Trigonal GeGa3SbS7 from first principles

This crystal was modelled from GeBi3SbTe7 (P3m1; itself made from GeBi4Te7 by substitution) by replacing Te by S, then replacing Bi by Ga.

How was it computed?
Structure relaxed by rVV10 in a DFT program.

Computing times, on virtual CPUs of a shared Intel Xeon (Granite Rapids) server
Method | k-points | One run
rVV10 | 9×9×2 | 1.7 min on 1 CPU
One run is the wall time to compute the 12-atom cell from scratch, at fixed geometry with those k-points, plus any analysis of its bands, orbitals and charges, which differs between methods.

A machine-learned potential finds that this structure, once disturbed, distorts and gains at least 20 meV per atom. The density of states is a broadened average over interpolated bands, and can be 20% or more from the value at the Fermi level itself. The formation energy's elemental references include the S8 molecule. The geometry comes from the rVV10 functional, which tends to make lattice constants too large, by up to about 3%.

Where are the atoms?
The crystal is trigonal (P3m1). Its primitive cell in extended XYZ format, in Å:
12
Lattice="3.7184 0 0 -1.8592 3.2202 0 0 0 20.97" pbc="T T T"
Ge 0 0 0.047
Sb 0 2.147 12.163
S 1.859 1.073 19.408
S 0 0 10.228
S 0 0 16.575
S 0 0 4.483
S 0 2.147 1.638
S 0 2.147 7.444
S 1.859 1.073 13.712
Ga 0 2.147 17.69
Ga 1.859 1.073 8.561
Ga 1.859 1.073 3.385

What does the calculation predict?
Property | rVV10
Formation energy (eV/atom) | −0.514
Volume per atom (Å³) | 20.92
Density of states within 0.4 eV of E_F (states/eV per atom) | 0.11

It has no band gap in rVV10.